Computed properties of YAl4 (Imma)

YAl4 was derived from TbAl4 (Imma) by replacing Tb by Y.

Method
Structure relaxed by PBEsol in a DFT program. Relaxed separately: the machine-learned potential PET-OMat-S.

Computing times, on virtual CPUs of a shared Intel Xeon (Granite Rapids) server
Method | k-points | One run
PBEsol | 8×8×8 | 76 s on 1 CPU
r2SCAN | 8×8×8 | 55 s on 1 CPU
PET-OMat-S | n/a | under 1 s on 1 CPU
One run is the wall time to compute the 10-atom cell from scratch, at fixed geometry with those k-points, plus any analysis of its bands, orbitals and charges, which differs between methods.

The density of states is a broadened average over interpolated bands, and can be 20% or more from the value at the Fermi level itself.

Structure
The crystal is orthorhombic (Imma). Its primitive cell in extended XYZ format, in Å:
10
Lattice="0 4.4264 0 6.1859 0 0 -3.093 2.2132 -6.8016" pbc="T T T"
Al 0 2.213 0
Al 3.093 2.213 0
Al -1.546 2.213 -5.262
Al 4.639 4.426 -1.54
Al 3.3 4.426 -4.102
Al -0.207 2.213 -2.699
Al 3.3 2.213 -2.699
Al -0.207 4.426 -4.102
Y 1.546 4.426 -1.52
Y 1.546 2.213 -5.282

Stability
At 0 K, PET-OMat-S finds no imaginary vibration in a supercell of 40 atoms.

Properties
Method | Formation energy (eV/atom) | Volume per atom (Å³) | Bulk modulus (GPa) | Density of states within 0.4 eV of E_F (states/eV per atom)
PBEsol | −0.361 | 18.62 | n/a | 0.30
PET-OMat-S | −0.347 | 19.08 | 74 | n/a

It has no band gap in PBEsol, and the states at the Fermi level are mainly Al p and Y d.